Crystal record: La6Co12PdZn4 (Im-3m)

The starting structure is that of La6Pd13Zn4 (Im-3m), with the Pd on one of its sites replaced by Co.

Method
VASP relaxed the atoms and the lattice in PBE, with PBE PAW potentials (Co, Zn, Pd, La), a 520 eV cutoff, Gaussian smearing of 0.1 eV and 4×4×4 k-points along the computed cell's own vectors. The spins are collinear and spin–orbit coupling is left out, so no moment has an orbital part. An atom's moment is the part within a sphere round it, so the atoms' moments needn't add up to the cell's. In a test, such moments on V to Ni lay typically 0.2 to 0.4 μB from measured ordered moments. In a test, a search of spin orders like the one below ended with antiparallel spins for three in four known antiferromagnets, and with parallel ones for seven in eight ferromagnets.

Computing times, on virtual CPUs of a shared Intel Xeon server
Method | k-points | Work | Runs | Total CPU time
PBE (VASP) | 4×4×4 | 1 cell of 23 atoms, relaxed | 5 | 15 h
A total includes any relaxation, mostly from another method's geometry, and further runs for band edges, spin states, other properties or references, whose cells and meshes can differ.

The PBE formation energy is against the pure elements, each relaxed by the same method, and has no fitted corrections. In a test on known compounds, such values lay typically 0.05 eV per atom from measured enthalpies, and over 0.18 in one case of ten. It doesn't show whether the crystal is stable against other compounds.

Structure
The crystal is cubic (Im-3m). Its 23-atom cell in JSON:
{"lattice_angstrom": [[-4.6325, 4.6325, 4.6325], [4.6325, -4.6325, 4.6325], [4.6325, 4.6325, -4.6325]], "species": ["Co", "Co", "Co", "Co", "Co", "Co", "Co", "Co", "Co", "Co", "Co", "Co", "Zn", "Zn", "Zn", "Zn", "Pd", "La", "La", "La", "La", "La", "La"], "fractional": [[0.3374, 0.3374, 0.6749], [0.6626, 0.0, 0.3374], [0.0, 0.6626, 0.3374], [0.6626, 0.3374, 0.0], [0.3374, 0.6749, 0.3374], [0.0, 0.3374, 0.6626], [0.3374, 0.6626, 0.0], [0.3374, 0.0, 0.6626], [0.6749, 0.3374, 0.3374], [0.6626, 0.6626, 0.3251], [0.6626, 0.3251, 0.6626], [0.3251, 0.6626, 0.6626], [0.0, 0.0, 0.5], [0.0, 0.5, 0.0], [0.5, 0.0, 0.0], [0.5, 0.5, 0.5], [0.0, 0.0, 0.0], [0.6928, 0.6928, 0.0], [0.3072, 0.0, 0.3072], [0.0, 0.3072, 0.3072], [0.3072, 0.3072, 0.0], [0.6928, 0.0, 0.6928], [0.0, 0.6928, 0.6928]]}

Spin moments in μB, in the same order of atoms:
PBE: 1.02 1.02 1.02 1.02 1.02 1.02 1.02 1.02 1.02 1.02 1.02 1.02 −0.04 −0.04 −0.04 −0.04 −0.04 −0.14 −0.14 −0.14 −0.14 −0.14 −0.14

Results
Property | Method and value
Net spin moment of the 23-atom cell | PBE gives 10.27 μB
Formation energy | PBE gives −0.078 eV/atom
Volume | PBE gives 17.29 Å³ per atom

In PBE the state given has parallel spins, and no gap or one of under 0.1 eV. Its spins started with sizes of 2.5 μB on Co. The crystal was first relaxed from a start with parallel spins, and two other patterns of signs were then tried at that geometry. The first state is the one given. The nearest other had antiparallel spins that cancel, and lay 66 meV per atom of Co above it. An order that wasn't tried may lie lower. The relaxation kept the symmetry of the atoms and their starting spins. Any distortions of under 0.02 Å were then averaged out.